Relaxed structures: SnGeSiN4

In SnGeSiN4, one Ge atom in 4 (site 1 of 2) was replaced by Al or Ga. All runs used one cell of 28 atoms, in which the atoms and the lattice relaxed.

SnGeSiN4 (Pm), relaxed in LAK (VASP):
{"group": "Pm", "cell": {"a": 8.177, "b": 3.142, "c": 8.253, "beta": 119.22}, "sites": [["Ge", "1b", 0.7841, 0.5, 0.596], ["Ge", "1b", 0.8407, 0.5, 0.2442], ["N", "1a", 0.3068, 0, 0.9932], ["N", "1a", 0.3071, 0, 0.6503], ["N", "1a", 0.716, 0, 0.6664], ["N", "1a", 0.9811, 0, 0.3028], ["N", "1b", 0.043, 0.5, 0.6955], ["N", "1b", 0.2897, 0.5, 0.3519], ["N", "1b", 0.6726, 0.5, 0.9958], ["N", "1b", 0.6813, 0.5, 0.3422], ["Si", "1a", 0.1671, 0, 0.7546], ["Si", "1a", 0.2238, 0, 0.4129], ["Sn", "1a", 0.5894, 0, 0.8265], ["Sn", "1b", 0.3972, 0.5, 0.1677]]}

Al substituting for Ge (site 1 of 2) in SnGeSiN4 (Pm), 1 in 4, spin-polarized, relaxed in PBE (VASP):
28
Lattice="-6.2905 0 0 0 -4.0115 7.1609 3.1453 8.2948 -0.0008" pbc="T T T"
N -1.573 5.566 0.311
N 1.573 5.579 0.332
Si -3.162 5.574 1.19
Si 0.017 5.574 1.19
Si -3.147 2.514 1.618
Si 0.001 2.514 1.618
N -4.718 1.741 2.078
N -1.573 1.739 2.076
N -3.137 4.151 2.212
N -0.008 4.151 2.212
N -3.14 7.025 2.159
N -0.005 7.025 2.159
Sn -1.573 -0.225 2.835
Sn -4.718 -0.225 2.862
Sn -3.14 4.476 4.239
Sn -0.005 4.476 4.239
N -1.573 5.606 4.756
N 1.573 5.607 4.751
N -4.718 0.124 4.888
N -1.573 0.123 4.883
N -3.143 2.668 5.142
N -0.002 2.668 5.142
Al 1.573 1.833 5.642
Ge -1.573 1.858 5.619
Ge -1.573 -1.356 6.022
Ge -4.718 -1.349 6.011
N -3.146 -1.44 7.027
N 0.001 -1.44 7.027

Ga substituting for Ge (site 1 of 2) in SnGeSiN4 (Pm), 1 in 4, spin-polarized, relaxed in PBE (VASP):
28
Lattice="-6.305 0 0 0 -4.0338 7.1867 3.1525 8.3148 -0.0153" pbc="T T T"
N -1.576 5.576 0.308
N 1.576 5.569 0.362
Si -3.163 5.577 1.195
Si 0.011 5.577 1.195
Si -3.151 2.515 1.614
Si -0.002 2.515 1.614
N -4.729 1.742 2.07
N -1.576 1.731 2.065
N -3.137 4.153 2.213
N -0.016 4.153 2.213
N -3.15 7.032 2.161
N -0.003 7.032 2.161
Sn -4.729 -0.226 2.849
Sn -1.576 -0.229 2.845
Sn -3.144 4.493 4.236
Sn -0.009 4.493 4.236
N -1.576 5.613 4.763
N 1.576 5.608 4.762
N -4.729 0.084 4.881
N -1.576 0.116 4.9
N -3.114 2.688 5.134
N -0.038 2.688 5.134
Ga 1.576 1.842 5.648
Ge -1.576 1.853 5.641
Ge -4.729 -1.366 6.033
Ge -1.576 -1.366 6.041
N -3.153 -1.451 7.047
N 0 -1.451 7.047

Ga substituting for Ge (site 1 of 2) in SnGeSiN4 (Pm), 1 in 4, spin-polarized, relaxed in LAK (VASP):
28
Lattice="-6.2967 0 0 0 -4.0306 7.1816 3.1484 8.2912 -0.0249" pbc="T T T"
N -1.574 5.586 0.317
N 1.574 5.58 0.375
Si -3.161 5.573 1.201
Si 0.013 5.573 1.201
Si -3.146 2.53 1.583
Si -0.003 2.53 1.583
N -1.574 1.738 2.029
N -4.723 1.751 2.035
N -3.133 4.145 2.197
N -0.015 4.145 2.197
N -3.148 7.002 2.192
N 0 7.002 2.192
Sn -4.723 -0.197 2.808
Sn -1.574 -0.2 2.831
Sn -3.141 4.454 4.22
Sn -0.007 4.454 4.22
N -1.574 5.54 4.794
N 1.574 5.536 4.793
N -4.723 0.067 4.867
N -1.574 0.1 4.89
N -3.104 2.649 5.11
N -0.045 2.649 5.11
Ge -1.574 1.83 5.649
Ga 1.574 1.839 5.661
Ge -4.723 -1.396 6.021
Ge -1.574 -1.384 6.02
N -3.148 -1.432 7.023
N 0 -1.432 7.023
